Relaxed structures: TiCo2NiSi5

One point defect at a time was put into TiCo2NiSi5: Si vacancy (next to 3 Co, 1 Ni and 6 Si); Ti vacancy; B interstitial. The perfect cell has 36 atoms. Its lattice was held, and the atoms relaxed.

TiCo2NiSi5 (Imm2), relaxed in PBEsol:
{"group": "Imm2", "cell": {"a": 3.781, "b": 11.504, "c": 5.454}, "sites": [["Co", "4d", 0, 0.1687, 0.0032], ["Ni", "2b", 0, 0.5, 0.9885], ["Si", "2a", 0, 0, 0.241], ["Si", "4d", 0, 0.3302, 0.7508], ["Si", "4d", 0, 0.3312, 0.2545], ["Ti", "2a", 0, 0, 0.7535]]}

A neutral Si vacancy (next to 3 Co, 1 Ni and 6 Si) in TiCo2NiSi5 (Imm2), 36-atom cell, relaxed in PBEsol:
35
Lattice="-3.7813 0 -5.4543 -3.7813 0 5.4543 3.7813 11.5035 0" pbc="T T T"
Ti -0.005 11.453 -4.136
Si -1.891 5.703 -3.996
Co -1.891 7.652 -2.758
Ni -5.672 0.02 -2.71
Co -1.891 3.768 -2.698
Si -1.891 9.556 -1.452
Si -1.891 1.88 -1.36
Si -5.672 1.956 -1.384
Si -3.748 7.663 -1.406
Si -0.033 7.663 -1.406
Si -3.796 0.042 -1.339
Si -3.798 3.822 -1.334
Si 0.017 3.822 -1.334
Ti -1.891 5.729 -1.339
Co -3.815 9.571 -0.121
Co 0.033 9.571 -0.121
Co -3.8 1.933 0.014
Co 0.019 1.933 0.014
Ni -3.77 5.77 0.11
Ni -0.011 5.77 0.11
Si -1.891 9.537 1.175
Si -3.784 7.75 1.345
Si 0.002 7.75 1.345
Si 1.891 9.526 1.311
Ti 0.005 11.453 1.318
Si -5.672 1.909 1.397
Si -1.891 1.97 1.369
Si -3.781 3.796 1.377
Si -0.001 3.796 1.377
Si -1.891 5.836 1.483
Co -1.891 3.865 2.737
Co -1.891 7.835 2.761
Ni -1.891 11.344 2.781
Si -3.767 0.042 4.115
Ti -1.891 5.829 4.127

A neutral Ti vacancy in TiCo2NiSi5 (Imm2), 36-atom cell, relaxed in PBEsol:
{"group": "Fmm2", "cell": {"a": 7.563, "b": 23.007, "c": 10.909}, "sites": [["Co", "8c", 0, 0.0792, 0.5043], ["Co", "8c", 0, 0.0844, 0.0034], ["Co", "16e", 0.2495, 0.1649, 0.7469], ["Ni", "8c", 0, 0.248, 0.4896], ["Ni", "8d", 0.2376, 0, 0.2571], ["Si", "4a", 0, 0, 0.1251], ["Si", "4a", 0, 0, 0.6327], ["Si", "8b", 0.25, 0.25, 0.3653], ["Si", "8c", 0, 0.1618, 0.374], ["Si", "8c", 0, 0.1629, 0.6223], ["Si", "8c", 0, 0.1644, 0.874], ["Si", "8c", 0, 0.1669, 0.1238], ["Si", "16e", 0.2473, 0.0822, 0.1275], ["Si", "16e", 0.249, 0.0847, 0.3779], ["Ti", "4a", 0, 0, 0.8852], ["Ti", "8b", 0.25, 0.25, 0.1219]]}

A neutral B interstitial in TiCo2NiSi5 (Imm2), 36-atom cell, relaxed in PBEsol:
37
Lattice="-3.7813 0 -5.4543 -3.7813 0 5.4543 3.7813 11.5035 0" pbc="T T T"
Si -1.891 5.821 -4.147
Ti -3.445 0.091 -4.048
Co -1.891 3.834 -2.942
Co -1.891 7.724 -2.764
B 1.891 11.062 -2.504
Si -1.891 2.089 -1.553
Si -5.672 1.97 -1.505
Si -3.768 3.836 -1.513
Si -0.013 3.836 -1.513
Ti -1.891 5.762 -1.487
Si -0.002 11.44 -1.452
Si -3.775 7.71 -1.406
Si -0.006 7.71 -1.406
Si -1.891 9.58 -1.388
Si 1.891 9.357 -1.331
Co -3.701 1.907 -0.205
Co -0.08 1.907 -0.205
Ni -1.891 0.011 0.044
Ni -3.773 5.762 -0.039
Ni -0.008 5.762 -0.039
Co -3.784 9.615 -0.006
Co 0.002 9.615 -0.006
Si -5.672 2.099 1.025
Si -3.736 3.809 1.208
Si -0.045 3.809 1.208
Si -1.891 1.977 1.303
Si -1.891 5.751 1.32
Si -3.787 7.688 1.322
Si 0.006 7.688 1.322
Si -1.891 9.505 1.318
Ti -4.118 0.091 1.407
Si 1.891 9.569 1.386
Co -1.891 3.815 2.629
Ni -1.891 0.03 2.661
Co -1.891 7.644 2.651
Ti -1.891 5.75 3.985
Si 0.002 11.44 4.003
